Relaxed structures: Ba2CoMoO6

In Ba2CoMoO6, one Mo atom in 4 was replaced by V, Nb or W. All runs used one cell of 40 atoms, in which the atoms and the lattice relaxed.

Ba2CoMoO6 (Fm-3m), spin-polarized, relaxed in r2SCAN (VASP):
{"group": "Fm-3m", "cell": {"a": 8.057}, "sites": [["Ba", "8c", 0.25, 0.25, 0.25], ["Co", "4a", 0, 0, 0], ["Mo", "4b", 0, 0, 0.5], ["O", "24e", 0, 0, 0.2595]]}

V substituting for Mo in Ba2CoMoO6 (Fm-3m), 1 in 4, spin-polarized, relaxed in r2SCAN (VASP):
{"group": "Pm-3m", "cell": {"a": 8.02}, "sites": [["Ba", "8g", 0.2529, 0.2529, 0.2529], ["Co", "1a", 0, 0, 0], ["Co", "3c", 0, 0.5, 0.5], ["Mo", "3d", 0, 0, 0.5], ["O", "6e", 0, 0, 0.2592], ["O", "6f", 0.2595, 0.5, 0.5], ["O", "12h", 0, 0.2408, 0.5], ["V", "1b", 0.5, 0.5, 0.5]]}

V substituting for Mo in Ba2CoMoO6 (Fm-3m), 1 in 4, spin-polarized, relaxed in PBEsol (VASP):
{"group": "Pm-3m", "cell": {"a": 7.952}, "sites": [["Ba", "8g", 0.2538, 0.2538, 0.2538], ["Co", "1a", 0, 0, 0], ["Co", "3c", 0, 0.5, 0.5], ["Mo", "3d", 0, 0, 0.5], ["O", "6e", 0, 0, 0.2577], ["O", "6f", 0.2596, 0.5, 0.5], ["O", "12h", 0, 0.2427, 0.5], ["V", "1b", 0.5, 0.5, 0.5]]}

Nb substituting for Mo in Ba2CoMoO6 (Fm-3m), 1 in 4, spin-polarized, relaxed in r2SCAN (VASP):
{"group": "Pm-3m", "cell": {"a": 8.067}, "sites": [["Ba", "8g", 0.2493, 0.2493, 0.2493], ["Co", "1a", 0, 0, 0], ["Co", "3c", 0, 0.5, 0.5], ["Mo", "3d", 0, 0, 0.5], ["Nb", "1b", 0.5, 0.5, 0.5], ["O", "6e", 0, 0, 0.2597], ["O", "6f", 0.251, 0.5, 0.5], ["O", "12h", 0, 0.2392, 0.5]]}

Nb substituting for Mo in Ba2CoMoO6 (Fm-3m), 1 in 4, spin-polarized, relaxed in PBEsol (VASP):
{"group": "Pm-3m", "cell": {"a": 7.999}, "sites": [["Ba", "8g", 0.2501, 0.2501, 0.2501], ["Co", "1a", 0, 0, 0], ["Co", "3c", 0, 0.5, 0.5], ["Mo", "3d", 0, 0, 0.5], ["Nb", "1b", 0.5, 0.5, 0.5], ["O", "6e", 0, 0, 0.2577], ["O", "6f", 0.2509, 0.5, 0.5], ["O", "12h", 0, 0.241, 0.5]]}

W substituting for Mo in Ba2CoMoO6 (Fm-3m), 1 in 4, spin-polarized, relaxed in r2SCAN (VASP) (doubtful: the cells may differ in a second way, such as a distortion that only some of them made, so their differences needn't come from the stated change):
{"group": "Pm-3m", "cell": {"a": 8.073}, "sites": [["Ba", "8g", 0.2508, 0.2508, 0.2508], ["Co", "1a", 0, 0, 0], ["Co", "3c", 0, 0.5, 0.5], ["Mo", "3d", 0, 0, 0.5], ["O", "6e", 0, 0, 0.2612], ["O", "6f", 0.2611, 0.5, 0.5], ["O", "12h", 0, 0.241, 0.5], ["W", "1b", 0.5, 0.5, 0.5]]}

W substituting for Mo in Ba2CoMoO6 (Fm-3m), 1 in 4, spin-polarized, relaxed in PBEsol (VASP):
{"group": "Pm-3m", "cell": {"a": 7.995}, "sites": [["Ba", "8g", 0.2492, 0.2492, 0.2492], ["Co", "1a", 0, 0, 0], ["Co", "3c", 0, 0.5, 0.5], ["Mo", "3d", 0, 0, 0.5], ["O", "6e", 0, 0, 0.258], ["O", "6f", 0.2581, 0.5, 0.5], ["O", "12h", 0, 0.2419, 0.5], ["W", "1b", 0.5, 0.5, 0.5]]}
